Crystal record: Ba4Co6SeO16 (Fmm2)

The starting structure is that of Sr4Al6SO16 (I-43m), with Al replaced by Co, S replaced by Se, and Sr replaced by Ba.

Method
VASP relaxed the atoms and the lattice in PBE+U, with PBE PAW potentials (O, Co, Se, Ba_sv_GW), a 520 eV cutoff, Gaussian smearing of 0.05 eV, U = 3.32 eV on Co d and 3×3×3 k-points along the computed cell's own vectors. r2SCAN was run once at that geometry, with no U, from the same starting spins. The spins are collinear and spin–orbit coupling is left out, so no moment has an orbital part. An atom's moment is the part within a sphere round it, so the atoms' moments needn't add up to the cell's. In a test, such moments on V to Ni lay typically 0.2 to 0.4 μB from measured ordered moments. In a test, a search of spin orders like the one below ended with antiparallel spins for three in four known antiferromagnets, and with parallel ones for seven in eight ferromagnets.

Computing times, on virtual CPUs of a shared Intel Xeon server
Method | k-points | Work | Runs | Total CPU time
PBE+U (VASP) | 3×3×3 | 1 cell of 27 atoms, relaxed | 40 | 30 h
r2SCAN (VASP) | 3×3×3 | 1 cell of 27 atoms, fixed geometry | 1 | 83 min
A total includes any relaxation, mostly from another method's geometry, and further runs for band edges, spin states, other properties or references, whose cells and meshes can differ.

A machine-learned potential finds that the relaxed structure, once disturbed, distorts and gains about 13 meV per atom or more. The atoms moved far, or the cell changed much in shape, as it relaxed. So its bonds may not be those of the starting structure. The PBE+U formation energy is against the pure elements, each relaxed by the same method but with no U on Co. It includes the fitted corrections of Wang et al. (2021) that the Materials Project uses: −0.687 eV for each O and −1.638 eV for each Co. In a test on known compounds, such values lay typically 0.05 eV per atom from measured enthalpies, and over 0.18 in one case of ten. It doesn't show whether the crystal is stable against other compounds.

Structure
The crystal is orthorhombic (Fmm2). Its 27-atom cell in JSON:
{"lattice_angstrom": [[-4.9813, 4.9813, 4.9894], [4.9813, -4.9813, 4.9894], [4.9814, 4.9814, -4.9894]], "species": ["O", "O", "O", "O", "O", "O", "O", "O", "O", "O", "O", "O", "O", "O", "O", "O", "Co", "Co", "Co", "Co", "Co", "Co", "Se", "Ba", "Ba", "Ba", "Ba"], "fractional": [[0.0018, 0.6652, 0.3339], [0.6628, 0.3337, 0.3315], [0.0023, 0.3313, 0.6685], [0.6696, 0.6696, 0.3314], [0.6678, 0.3313, 0.6661], [0.3313, 0.0023, 0.6685], [0.3382, 0.3382, 0.6686], [0.6652, 0.0018, 0.3339], [0.6666, 0.3364, 0.0], [0.3337, 0.6628, 0.3315], [0.3364, 0.6666, 0.0], [0.8037, 0.8037, 0.8064], [0.1905, 0.9966, 0.0], [0.9966, 0.1905, 0.0], [0.9973, 0.9973, 0.1936], [0.3313, 0.6678, 0.6661], [0.2525, 0.5015, 0.7508], [0.7482, 0.2482, 0.5], [0.5015, 0.2525, 0.7508], [0.7506, 0.5017, 0.2492], [0.5017, 0.7506, 0.2492], [0.2482, 0.7482, 0.5], [0.9971, 0.9971, 0.0], [0.0033, 0.4946, 0.0], [0.0032, 0.0032, 0.4989], [0.4946, 0.0033, 0.0], [0.5043, 0.5043, 0.5011]]}

Spin moments in μB, in the same order of atoms:
PBE+U: −0.04 0.31 0.31 0.00 0.04 −0.31 0.00 0.04 0.00 −0.31 0.00 0.00 0.00 0.00 0.00 −0.04 2.87 2.94 −2.87 2.87 −2.87 −2.94 0.00 0.00 0.00 0.00 0.00
r2SCAN: −0.05 0.35 0.35 0.00 0.06 −0.35 0.00 0.06 0.00 −0.35 0.00 0.00 0.00 0.00 0.00 −0.05 2.77 2.86 −2.77 2.77 −2.77 −2.86 0.00 0.00 0.00 0.00 0.00

Results
Net spin moment of the 27-atom cell: PBE+U gives 0.00 μB, r2SCAN gives 0.00 μB
Formation energy: PBE+U gives −1.940 eV/atom
Volume: PBE+U gives 18.34 Å³ per atom

In PBE+U the state given has antiparallel spins that cancel, and a gap at the computed k-points. Its spins started with sizes of 4 μB on Co. The crystal was first relaxed from a start with parallel spins, and two other patterns of signs were then tried at that geometry. The lower lay 236 meV per atom of Co below the first state, so it was relaxed in its turn and is the one given. The first had parallel spins, with a net moment of 23.04 μB for this cell. An order that wasn't tried may lie lower. The relaxation kept the symmetry of the atoms and their starting spins. Any distortions of under 0.02 Å were then averaged out. The crystal started in the space group I-43m and ended in Fmm2. That change may belong to this one state at 0 K, and need not be seen in a sample.